Relaxed structures: InGaAsSb

In InGaAsSb, a fraction x of the As atoms was replaced by P. Every composition used one cell of 12 atoms with 3 of these sites, and the atoms and the lattice relaxed.

InGaPSb (Pm), relaxed in PBEsol (VASP):
{"group": "Pm", "cell": {"a": 7.342, "b": 4.234, "c": 10.363, "beta": 90.05}, "sites": [["Ga", "1a", 0.3554, 0, 0.3142], ["Ga", "1a", 0.9789, 0, 0.0051], ["Ga", "1b", 0.8125, 0.5, 0.3456], ["In", "1a", 0.6842, 0, 0.6748], ["In", "1b", 0.143, 0.5, 0.6545], ["In", "1b", 0.5231, 0.5, 0.0066], ["P", "1a", 0.6814, 0, 0.9213], ["P", "1b", 0.5091, 0.5, 0.2541], ["P", "1b", 0.8201, 0.5, 0.5756], ["Sb", "1a", 0.3416, 0, 0.5658], ["Sb", "1a", 0.9944, 0, 0.2586], ["Sb", "1b", 0.1563, 0.5, 0.9237]]}
